Relaxed structures: NiSi

A uniaxial stress strained NiSi along [110]. Positive strain is tensile. The atoms and the rest of the lattice relaxed, so that the only stress is the imposed one.

NiSi (P213), +3% uniaxial strain along [110], relaxed in PBE (VASP):
{"group": "P2_1", "cell": {"a": 4.569, "b": 4.412, "c": 4.603, "beta": 91.71}, "sites": [["Ni", "2a", 0.0884, 0.8584, 0.3574], ["Ni", "2a", 0.4111, 0.6404, 0.8511], ["Si", "2a", 0.0903, 0.3521, 0.1488], ["Si", "2a", 0.4139, 0.1491, 0.6502]]}

NiSi (P213), +4.5% uniaxial strain along [110], relaxed in PBE (VASP):
{"group": "P2_1", "cell": {"a": 4.592, "b": 4.376, "c": 4.637, "beta": 92.69}, "sites": [["Ni", "2a", 0.0841, 0.8614, 0.359], ["Ni", "2a", 0.4177, 0.6369, 0.8488], ["Si", "2a", 0.0882, 0.355, 0.1468], ["Si", "2a", 0.4179, 0.1467, 0.6497]]}

NiSi (P213), +4.5% uniaxial strain along [110], other dimensions held, relaxed in PBE (VASP):
{"group": "P2_1", "cell": {"a": 4.621, "b": 4.518, "c": 4.621, "beta": 92.52}, "sites": [["Ni", "2a", 0.0948, 0.8553, 0.3578], ["Ni", "2a", 0.4033, 0.6429, 0.8507], ["Si", "2a", 0.0944, 0.3491, 0.1515], ["Si", "2a", 0.4114, 0.1527, 0.652]]}
